CuPdOSe (Cm)

This crystal was modelled from CrPdOSe (R3m; itself made from PdCrO2 by substitution) by replacing Cr by Cu.

Method
VASP relaxed the cell in LDA, with PBE PAW potentials (O, Cu, Se, Pd), a 520 eV cutoff, Gaussian smearing of 0.1 eV. A copy was also relaxed with the machine-learned potential PET-OMat-S.

Computing times, on virtual CPUs of a shared server
Method | k-points | One run
LDA (VASP) | 12×7×5 | 1.7 min on 4 CPUs
r2SCAN (VASP) | 12×7×5 | 5.3 min on 6 CPUs
PET-OMat-S | n/a | under 1 s on 1 CPU
One run is the wall time to compute the 8-atom cell from scratch, at fixed geometry with those k-points, plus any analysis of its bands, orbitals and charges, which differs between methods.

To within 0.02 Å, the relaxed crystal has the higher symmetry R3m. In a test of crystals so near a higher symmetry, about one in twenty had stopped over 1 meV per atom short of its minimum. The density of states is a broadened average over interpolated bands, and can be 20% or more from the value at the Fermi level itself.

Structure
The crystal is monoclinic (Cm). Its 8-atom cell in POSCAR format:
CuPdOSe
1.0
0 -3.0391 0
-5.283 0 0.017
1.7457 0 -6.8602
O Cu Se Pd
2 2 2 2
Direct
0 0.1077 0.3224
0.5 0.6077 0.3224
0.5 0.9827 0.4485
0 0.4827 0.4485
0.5 0.3985 0.6964
0 0.8985 0.6964
0 0.0112 0.0326
0.5 0.5112 0.0326

Properties
Property | LDA | PET-OMat-S
Formation energy (eV/atom) | −0.307 | n/a
Volume per atom (Å³) | 13.76 | 14.94
Bulk modulus (GPa) | n/a | 103
Density of states within 0.4 eV of E_F (states/eV per atom) | 0.60 | n/a

It has no band gap in LDA.

Stability
At 0 K, PET-OMat-S finds no imaginary vibration in a supercell of 64 atoms.